Crystal record: InGa4AlAs6 (R3)

This crystal was built from InGa4AlP6 (R3; itself made from GaP by substitution) by replacing P by As.

Our DFT code relaxed the cell in PBEsol, with our DFT code's soft PAW datasets, plane waves to 420 eV, Gaussian smearing of 0.02 eV. That geometry also served for the hybrid HSE06@PBE (GPAW). A copy was also relaxed with the machine-learned potential PET-OMat-S+D3(BJ).

Computing times, on virtual CPUs of a shared Intel Xeon (Granite Rapids) server
Method | k-points | One run
PBEsol (our DFT code) | 4×4×4 | 1.8 min on 1 CPU
r2SCAN+D4 (our DFT code) | 4×4×4 | 84 s on 1 CPU
HSE06@PBE (GPAW) | 3×3×3 | not given
PET-OMat-S+D3(BJ) | n/a | under 1 s on 1 CPU
One run is the wall time to compute the 12-atom cell from scratch, at fixed geometry with those k-points, plus any analysis of its bands, orbitals and charges, which differs between methods.

The crystal is trigonal (R3). Its primitive cell in fractional coordinates:
a, b, c = 7.788, 7.788, 7.788 Å; α, β, γ = 53.39°, 53.39°, 53.39°
Al 0.4979 0.4979 0.4979
As 0.96 0.96 0.96
As 0.7742 0.1195 0.4755
As 0.2967 0.2967 0.2967
As 0.1195 0.4755 0.7742
As 0.6221 0.6221 0.6221
As 0.4755 0.7742 0.1195
Ga 0.8356 0.8356 0.8356
Ga 0.6665 0.9957 0.338
Ga 0.9957 0.338 0.6665
Ga 0.338 0.6665 0.9957
In 0.1663 0.1663 0.1663

At 0 K, PET-OMat-S+D3(BJ) finds no imaginary vibration at the zone centre.

Property | PBEsol | HSE06@PBE | PET-OMat-S+D3(BJ)
Band gap (eV) | 0.31 | 1.07 | n/a
Formation energy (eV/atom) | −0.297 | n/a | −0.276
Volume per atom (Å³) | 23.52 | n/a | 23.78
Bulk modulus (GPa) | n/a | n/a | 64

In PBEsol the gap is direct; the valence edge is mainly As p; the conduction edge is mainly Ga s and As s. r2SCAN+D4 in our DFT code disagrees on the formation energy, giving −0.442 eV/atom. The tight-binding model GFN1-xTB has no result, as it failed a test of convergence.